Relaxed structures: CeTiGe

Films of CeTiGe were cut with (001) or (100) faces. Each has the bulk's composition, and bare surfaces. The in-plane lattice was held at the bulk's, and all atoms relaxed.

CeTiGe (P4/nmm), spin-polarized, relaxed in PBEsol (VASP):
{"group": "P4/nmm", "origin": 2, "cell": {"a": 3.999, "c": 7.734}, "sites": [["Ce", "2c", 0.25, 0.25, 0.642], ["Ge", "2c", 0.25, 0.25, 0.2312], ["Ti", "2a", 0.25, 0.75, 0]]}
